Computed properties of RbCsPb2As2 (C2/m)

This crystal was built from RbKZn2P2 (P-3m1) by replacing K by Cs, then replacing P by As, then replacing Zn by Pb.

How was it computed?
We optimised the atoms and lattice with plane-wave r2SCAN in our DFT code, keeping the symmetry. For comparison we relaxed it with PBEsol (our DFT code), the machine-learned potential SevenNet-l3i5 and the hybrid HSE06 (our DFT code).

Computing times, on virtual CPUs of a shared AMD EPYC server
Method | k-points | One run
r2SCAN (our DFT code) | 11×11×4 | 2.5 min on 1 CPU
r2SCAN (GPAW) | 11×11×4 | not given
PBEsol (our DFT code) | 11×11×4 | 40 s on 1 CPU
r2SCAN+D3(BJ) (GPAW) | 11×11×4 | not given
TASK (VASP) | 11×11×4 | not given
HSE06 (our DFT code) | 10×10×4 | 50 s on 12 CPUs
SevenNet-l3i5 | n/a | under 1 s on 1 CPU
One run is the wall time to compute the 6-atom cell from scratch, at fixed geometry with those k-points, plus any analysis of its bands, orbitals and charges, which differs between methods.

To within 0.02 Å, the relaxed crystal has the higher symmetry P-3m1. In a test of crystals so near a higher symmetry, about one in twenty had stopped over 1 meV per atom short of its minimum. HSE06 tends to make a metal's bands too wide and its moments too large, so a GGA is often nearer to measurement. The density of states is a broadened average over interpolated bands, and can be 20% or more from the value at the Fermi level itself.

Where are the atoms?
data_RbCsPb2As2
_symmetry_space_group_name_H-M 'C2/m'
_symmetry_Int_Tables_number 12
_cell_length_a 7.551
_cell_length_b 4.361
_cell_length_c 13.32
_cell_angle_alpha 90
_cell_angle_beta 90.01
_cell_angle_gamma 90
loop_
_atom_site_label
_atom_site_fract_x
_atom_site_fract_y
_atom_site_fract_z
As1 0.6666 0 0.1823
Cs1 0 0 0.5
Pb1 0.3333 0 0.2801
Rb1 0 0 0

What does the calculation predict?
Property | r2SCAN | PBEsol | SevenNet-l3i5 | HSE06
Formation energy (eV/atom) | −0.441 | −0.287 | −0.363 | −0.343
Volume per atom (Å³) | 36.55 | 35.31 | 37.65 | 36.60
Bulk modulus (GPa) | n/a | 25 | 21 | 24
Density of states at E_F (states/eV per atom) | 0.04 | 0.05 | n/a | n/a
Shear modulus (GPa) | n/a | 13 | 10 | 13
Debye temperature from elasticity (K) | n/a | 146 | 129 | 150
Highest phonon at Γ (cm⁻¹) | 177 | 174 | 156 | 181

It has no band gap in r2SCAN, and the states at the Fermi level are mainly As p.

What is known of its stability?
At 0 K, r2SCAN finds no imaginary vibration at the zone centre.